Trigonal LiAuTa2O6 from first principles

This crystal was derived from LiAgTa2O6 (R3; itself made from LiTaO3 by substitution) by replacing Ag by Au.

Structure relaxed by PBEsol in the program Quantum ESPRESSO. Also run on that structure: G0W0@PBE (VASP). Relaxed separately: the machine-learned potential SevenNet-l3i5.

Computing times, on virtual CPUs of a shared server
Method | k-points | One run
PBEsol (Quantum ESPRESSO) | 6×6×6 | 3 min on 2 CPUs
r2SCAN (GPAW) | 6×6×6 | not given
r2SCAN0 (VASP) | 4×4×4 | not given
G0W0@PBE (VASP) | 3×3×3 | not given
SevenNet-l3i5 | n/a | 1 s on 1 CPU
One run is the wall time to compute the 10-atom cell from scratch, at fixed geometry with those k-points, plus any analysis of its bands, orbitals and charges, which differs between methods.

The G0W0@PBE k-mesh misses a band edge, which was reached by a step of 0.20 eV along the PBEsol bands.

The crystal is trigonal (R3). Its primitive cell in POSCAR format:
LiAuTa2O6
1.0
2.6584 -1.5348 -4.6621
-2.6584 -1.5348 -4.6621
0 3.0696 -4.6621
Li O Au Ta
1 6 1 2
Direct
0.7105 0.7105 0.7105
0.3717 0.1412 0.7622
0.2709 0.6793 0.8314
0.8314 0.2709 0.6793
0.6793 0.8314 0.2709
0.1412 0.7622 0.3717
0.7622 0.3717 0.1412
0.2587 0.2587 0.2587
0.0033 0.0033 0.0033
0.4944 0.4944 0.4944

Method | Band gap (eV) | Formation energy (eV/atom) | Volume per atom (Å³) | Bulk modulus (GPa)
PBEsol | 1.58 | −2.233 | 11.41 | n/a
G0W0@PBE | 2.75 | n/a | n/a | n/a
SevenNet-l3i5 | n/a | −2.188 | 11.99 | 118

In PBEsol the gap is indirect; the valence edge is mainly Au d and O p. The hybrid r2SCAN0 in the program VASP disagrees on the band gap, giving 3.85 eV.

At 0 K, SevenNet-l3i5 finds no imaginary vibration in a supercell of 80 atoms.